Relaxed structures: Sc5Co4Sn

In Sc5Co4Sn, every Sn atom was replaced by Ge, In or Pb. Each began in the structure of Sc5Co4Sn, and the atoms and the lattice relaxed within its symmetry.

Sc5Co4Sn (P4/mmm), spin-polarized, relaxed in optPBE-vdW (VASP):
{"group": "P4/mmm", "cell": {"a": 3.115, "c": 17.311}, "sites": [["Co", "2h", 0.5, 0.5, 0.0906], ["Co", "2h", 0.5, 0.5, 0.2744], ["Sc", "1a", 0, 0, 0], ["Sc", "2g", 0, 0, 0.1819], ["Sc", "2g", 0, 0, 0.3633], ["Sn", "1d", 0.5, 0.5, 0.5]]}

Sc5Co4Sn (P4/mmm), spin-polarized, relaxed in LDA (our DFT code):
{"group": "P4/mmm", "cell": {"a": 3.021, "c": 16.88}, "sites": [["Co", "2h", 0.5, 0.5, 0.0906], ["Co", "2h", 0.5, 0.5, 0.274], ["Sc", "1a", 0, 0, 0], ["Sc", "2g", 0, 0, 0.1817], ["Sc", "2g", 0, 0, 0.3637], ["Sn", "1d", 0.5, 0.5, 0.5]]}

Sc5Co4Sn (P4/mmm), spin-polarized, relaxed in r2SCAN (our DFT code) (doubtful):
{"group": "P4/mmm", "cell": {"a": 3.214, "c": 16.469}, "sites": [["Co", "2h", 0.5, 0.5, 0.0948], ["Co", "2h", 0.5, 0.5, 0.2872], ["Sc", "1a", 0, 0, 0], ["Sc", "2g", 0, 0, 0.1878], ["Sc", "2g", 0, 0, 0.3743], ["Sn", "1d", 0.5, 0.5, 0.5]]}

Sc5Co4Sn (P4/mmm), spin-polarized, relaxed in HSE06 (our DFT code) (doubtful):
{"group": "P4/mmm", "cell": {"a": 3.269, "c": 16.586}, "sites": [["Co", "2h", 0.5, 0.5, 0.0964], ["Co", "2h", 0.5, 0.5, 0.2915], ["Sc", "1a", 0, 0, 0], ["Sc", "2g", 0, 0, 0.1908], ["Sc", "2g", 0, 0, 0.3788], ["Sn", "1d", 0.5, 0.5, 0.5]]}

Sc5Co4Sn (P4/mmm), spin-polarized, relaxed in HSE03 (our DFT code) (doubtful):
{"group": "P4/mmm", "cell": {"a": 3.27, "c": 16.611}, "sites": [["Co", "2h", 0.5, 0.5, 0.0962], ["Co", "2h", 0.5, 0.5, 0.2911], ["Sc", "1a", 0, 0, 0], ["Sc", "2g", 0, 0, 0.1907], ["Sc", "2g", 0, 0, 0.3785], ["Sn", "1d", 0.5, 0.5, 0.5]]}

Sc5Co4Ge (P4/mmm), spin-polarized, relaxed in LDA (our DFT code) (doubtful):
{"group": "P4/mmm", "cell": {"a": 3.092, "c": 15.335}, "sites": [["Co", "2h", 0.5, 0.5, 0.0975], ["Co", "2h", 0.5, 0.5, 0.2951], ["Ge", "1d", 0.5, 0.5, 0.5], ["Sc", "1a", 0, 0, 0], ["Sc", "2g", 0, 0, 0.1942], ["Sc", "2g", 0, 0, 0.3872]]}

Sc5Co4Ge (P4/mmm), spin-polarized, relaxed in r2SCAN (our DFT code):
{"group": "P4/mmm", "cell": {"a": 3.198, "c": 15.879}, "sites": [["Co", "2h", 0.5, 0.5, 0.0989], ["Co", "2h", 0.5, 0.5, 0.2995], ["Ge", "1d", 0.5, 0.5, 0.5], ["Sc", "1a", 0, 0, 0], ["Sc", "2g", 0, 0, 0.1956], ["Sc", "2g", 0, 0, 0.3903]]}

Sc5Co4Ge (P4/mmm), spin-polarized, relaxed in HSE06 (our DFT code):
{"group": "P4/mmm", "cell": {"a": 3.251, "c": 16.048}, "sites": [["Co", "2h", 0.5, 0.5, 0.0999], ["Co", "2h", 0.5, 0.5, 0.3023], ["Ge", "1d", 0.5, 0.5, 0.5], ["Sc", "1a", 0, 0, 0], ["Sc", "2g", 0, 0, 0.1981], ["Sc", "2g", 0, 0, 0.393]]}

Sc5Co4Ge (P4/mmm), spin-polarized, relaxed in HSE03 (our DFT code) (doubtful):
{"group": "P4/mmm", "cell": {"a": 3.254, "c": 16.055}, "sites": [["Co", "2h", 0.5, 0.5, 0.0998], ["Co", "2h", 0.5, 0.5, 0.3022], ["Ge", "1d", 0.5, 0.5, 0.5], ["Sc", "1a", 0, 0, 0], ["Sc", "2g", 0, 0, 0.1981], ["Sc", "2g", 0, 0, 0.393]]}

Sc5Co4In (P4/mmm), spin-polarized, relaxed in LDA (our DFT code) (doubtful):
{"group": "P4/mmm", "cell": {"a": 3.01, "c": 16.98}, "sites": [["Co", "2h", 0.5, 0.5, 0.0904], ["Co", "2h", 0.5, 0.5, 0.2734], ["In", "1d", 0.5, 0.5, 0.5], ["Sc", "1a", 0, 0, 0], ["Sc", "2g", 0, 0, 0.1812], ["Sc", "2g", 0, 0, 0.3625]]}

Sc5Co4In (P4/mmm), spin-polarized, relaxed in r2SCAN (our DFT code):
{"group": "P4/mmm", "cell": {"a": 3.188, "c": 16.681}, "sites": [["Co", "2h", 0.5, 0.5, 0.0941], ["Co", "2h", 0.5, 0.5, 0.285], ["In", "1d", 0.5, 0.5, 0.5], ["Sc", "1a", 0, 0, 0], ["Sc", "2g", 0, 0, 0.1862], ["Sc", "2g", 0, 0, 0.3712]]}

Sc5Co4In (P4/mmm), spin-polarized, relaxed in HSE06 (our DFT code) (doubtful):
{"group": "P4/mmm", "cell": {"a": 3.253, "c": 16.763}, "sites": [["Co", "2h", 0.5, 0.5, 0.0953], ["Co", "2h", 0.5, 0.5, 0.2887], ["In", "1d", 0.5, 0.5, 0.5], ["Sc", "1a", 0, 0, 0], ["Sc", "2g", 0, 0, 0.1891], ["Sc", "2g", 0, 0, 0.3748]]}

Sc5Co4In (P4/mmm), spin-polarized, relaxed in HSE03 (our DFT code) (doubtful):
{"group": "P4/mmm", "cell": {"a": 3.255, "c": 16.763}, "sites": [["Co", "2h", 0.5, 0.5, 0.0953], ["Co", "2h", 0.5, 0.5, 0.2886], ["In", "1d", 0.5, 0.5, 0.5], ["Sc", "1a", 0, 0, 0], ["Sc", "2g", 0, 0, 0.189], ["Sc", "2g", 0, 0, 0.3748]]}

Sc5Co4Pb (P4/mmm), spin-polarized, relaxed in LDA (our DFT code):
{"group": "P4/mmm", "cell": {"a": 3.036, "c": 17.158}, "sites": [["Co", "2h", 0.5, 0.5, 0.0889], ["Co", "2h", 0.5, 0.5, 0.2691], ["Pb", "1d", 0.5, 0.5, 0.5], ["Sc", "1a", 0, 0, 0], ["Sc", "2g", 0, 0, 0.1778], ["Sc", "2g", 0, 0, 0.355]]}

Sc5Co4Pb (P4/mmm), spin-polarized, relaxed in r2SCAN (our DFT code) (doubtful):
{"group": "P4/mmm", "cell": {"a": 3.172, "c": 17.314}, "sites": [["Co", "2h", 0.5, 0.5, 0.0904], ["Co", "2h", 0.5, 0.5, 0.2734], ["Pb", "1d", 0.5, 0.5, 0.5], ["Sc", "1a", 0, 0, 0], ["Sc", "2g", 0, 0, 0.1793], ["Sc", "2g", 0, 0, 0.3582]]}

Sc5Co4Pb (P4/mmm), spin-polarized, relaxed in HSE06 (our DFT code) (doubtful):
{"group": "P4/mmm", "cell": {"a": 3.286, "c": 16.726}, "sites": [["Co", "2h", 0.5, 0.5, 0.0952], ["Co", "2h", 0.5, 0.5, 0.2878], ["Pb", "1d", 0.5, 0.5, 0.5], ["Sc", "1a", 0, 0, 0], ["Sc", "2g", 0, 0, 0.1888], ["Sc", "2g", 0, 0, 0.3748]]}

Sc5Co4Pb (P4/mmm), spin-polarized, relaxed in HSE03 (our DFT code) (doubtful):
{"group": "P4/mmm", "cell": {"a": 3.286, "c": 16.768}, "sites": [["Co", "2h", 0.5, 0.5, 0.095], ["Co", "2h", 0.5, 0.5, 0.2872], ["Pb", "1d", 0.5, 0.5, 0.5], ["Sc", "1a", 0, 0, 0], ["Sc", "2g", 0, 0, 0.1885], ["Sc", "2g", 0, 0, 0.3744]]}

Sc5Co4Ge (P4/mmm), held on the lattice of Sc5Co4Sn, relaxed in PBEsol (VASP):
{"group": "P4/mmm", "cell": {"a": 3.066, "c": 17.059}, "sites": [["Co", "2h", 0.5, 0.5, 0.0938], ["Co", "2h", 0.5, 0.5, 0.2836], ["Ge", "1d", 0.5, 0.5, 0.5], ["Sc", "1a", 0, 0, 0], ["Sc", "2g", 0, 0, 0.1877], ["Sc", "2g", 0, 0, 0.3765]]}

Sc5Co4Ge (P4/mmm), held on the lattice of Sc5Co4Sn, relaxed in LDA (our DFT code):
{"group": "P4/mmm", "cell": {"a": 3.021, "c": 16.88}, "sites": [["Co", "2h", 0.5, 0.5, 0.0936], ["Co", "2h", 0.5, 0.5, 0.283], ["Ge", "1d", 0.5, 0.5, 0.5], ["Sc", "1a", 0, 0, 0], ["Sc", "2g", 0, 0, 0.1875], ["Sc", "2g", 0, 0, 0.376]]}

Sc5Co4Ge (P4/mmm), held on the lattice of Sc5Co4Sn, relaxed in r2SCAN (our DFT code) (doubtful: it relaxed to a cell whose proportions differ from the given one's by over 8%):
{"group": "P4/mmm", "cell": {"a": 3.214, "c": 16.468}, "sites": [["Co", "2h", 0.5, 0.5, 0.0968], ["Co", "2h", 0.5, 0.5, 0.2929], ["Ge", "1d", 0.5, 0.5, 0.5], ["Sc", "1a", 0, 0, 0], ["Sc", "2g", 0, 0, 0.1934], ["Sc", "2g", 0, 0, 0.3854]]}

Sc5Co4Ge (P4/mmm), held on the lattice of Sc5Co4Sn, relaxed in HSE06 (our DFT code) (doubtful: it relaxed to a cell whose proportions differ from the given one's by over 8%):
{"group": "P4/mmm", "cell": {"a": 3.269, "c": 16.586}, "sites": [["Co", "2h", 0.5, 0.5, 0.0968], ["Co", "2h", 0.5, 0.5, 0.2932], ["Ge", "1d", 0.5, 0.5, 0.5], ["Sc", "1a", 0, 0, 0], ["Sc", "2g", 0, 0, 0.1929], ["Sc", "2g", 0, 0, 0.3856]]}

Sc5Co4Ge (P4/mmm), held on the lattice of Sc5Co4Sn, relaxed in HSE03 (our DFT code) (doubtful: it relaxed to a cell whose proportions differ from the given one's by over 8%):
{"group": "P4/mmm", "cell": {"a": 3.27, "c": 16.612}, "sites": [["Co", "2h", 0.5, 0.5, 0.0966], ["Co", "2h", 0.5, 0.5, 0.2926], ["Ge", "1d", 0.5, 0.5, 0.5], ["Sc", "1a", 0, 0, 0], ["Sc", "2g", 0, 0, 0.1928], ["Sc", "2g", 0, 0, 0.3854]]}
